Crystal record: Cu2SbBr (R-3m)

Cu2SbBr was built from Zn2AsBr (R-3m; itself made from SnTe by substitution) by replacing As by Sb, then replacing Zn by Cu.

Method
The geometry is from r2SCAN (VASP, 500 eV cutoff) under symmetry constraints. Values from PBE (VASP) and the machine-learned potential PET-OMat-S follow a separate relaxation.

Computing times, on virtual CPUs of a shared server
Method | k-points | One run
r2SCAN (VASP) | 10×10×10 | not given
r2SCAN (GPAW) | 10×10×10 | 12 min on 2 CPUs
PBE (VASP) | 10×10×10 | not given
TPSS (VASP) | 10×10×10 | not given
PET-OMat-S | n/a | under 1 s on 1 CPU
One run is the wall time to compute the 4-atom cell from scratch, at fixed geometry with those k-points, plus any analysis of its bands, orbitals and charges, which differs between methods.

A machine-learned potential finds that this structure, once disturbed, distorts and gains at least 77 meV per atom. The density of states is a broadened average over interpolated bands, and can be 20% or more from the value at the Fermi level itself. The formation energy's elemental references include the Br2 molecule.

Structure
data_Cu2SbBr
_symmetry_space_group_name_H-M 'R-3m'
_symmetry_Int_Tables_number 166
_cell_length_a 3.602
_cell_length_b 3.602
_cell_length_c 20.797
_cell_angle_alpha 90
_cell_angle_beta 90
_cell_angle_gamma 120
loop_
_atom_site_label
_atom_site_fract_x
_atom_site_fract_y
_atom_site_fract_z
Cu1 0 0 0.2473
Sb1 0 0 0.5
Br1 0 0 0

Stability
At 0 K, local-orbital PBE in the program SIESTA finds no imaginary vibration at the zone centre, though PET-OMat-S finds it unstable, with imaginary vibration at the zone centre (down to 50i cm⁻¹).

Properties
Property | Method and value
Formation energy (eV/atom) | r2SCAN gives −0.058, PBE gives −0.004, PET-OMat-S gives −0.016
Volume per atom (Å³) | r2SCAN gives 19.47, PBE gives 19.94, PET-OMat-S gives 19.87
Bulk modulus (GPa) | PET-OMat-S gives 58
Density of states at E_F (states/eV per atom) | r2SCAN gives 0.32, PBE gives 0.35
Highest phonon at Γ (cm⁻¹) | PET-OMat-S gives 165

It has no band gap in r2SCAN, and the states at the Fermi level are mainly Cu d and Sb p.